Computed properties of In2MnCuF6 (Fm-3m)

In2MnCuF6 was modelled from In2MnZnF6 (Fm-3m) by replacing Zn by Cu.

Our DFT code relaxed the cell in r2SCAN, with our DFT code's soft PAW datasets, plane waves to 500 eV, Gaussian smearing of 0.1 eV. A copy was also relaxed with PBEsol (our DFT code) and the machine-learned potential MACE-MPA-0.

Computing times, on virtual CPUs of a shared AMD EPYC server
Method | k-points | One run
r2SCAN (our DFT code) | 7×7×7 | 67 s on 1 CPU
PBEsol (our DFT code) | 7×7×7 | 38 s on 1 CPU
OFR2 (VASP) | 7×7×7 | not given
r2SCAN (our DFT code, second run) | 7×7×7 | 40 s on 1 CPU
MACE-MPA-0 | n/a | under 1 s on 1 CPU
One run is the wall time to compute the 10-atom cell from scratch, at fixed geometry with those k-points, plus any analysis of its bands, orbitals and charges, which differs between methods.

A machine-learned potential finds that this structure, once disturbed, distorts and gains at least 10 meV per atom. r2SCAN: This metal's phonons change too much with the k-mesh or smearing to give. r2SCAN often misses the gap of magnetic compounds like this one. The formation energy's elemental references include antiferromagnetic fcc Mn. The density of states is a broadened average over interpolated bands, and can be 20% or more from the value at the Fermi level itself. Bulk In2MnCuF6 was computed with parallel spins. At its relaxed geometry under PBEsol, one antiparallel start ends about 55 meV per magnetic atom higher, and no other order was tried.

The crystal is cubic (Fm-3m). Its primitive cell in fractional coordinates:
a, b, c = 5.861, 5.861, 5.861 Å; α, β, γ = 60°, 60°, 60°
F 0.7475 0.2525 0.2525
F 0.2525 0.7475 0.7475
F 0.2525 0.7475 0.2525
F 0.7475 0.2525 0.7475
F 0.2525 0.2525 0.7475
F 0.7475 0.7475 0.2525
Mn 0.5 0.5 0.5
Cu 0 0 0
In 0.25 0.25 0.25
In 0.75 0.75 0.75

Property | Method and value
Formation energy (eV/atom) | PBEsol gives −1.790
Spin moment per atom (μB) | PBEsol gives 0.40
Volume per atom (Å³) | PBEsol gives 14.03, MACE-MPA-0 gives 15.44
Density of states at E_F (states/eV per atom) | PBEsol gives 0.18

The hybrid HSE06 in our DFT code has no result, as its electronic state failed the program's own checks. The hybrid HSE06 in the program VASP has no result, as it failed a test of convergence.

At 0 K, r2SCAN finds it unstable, with imaginary vibration at the zone centre (down to 297i cm⁻¹).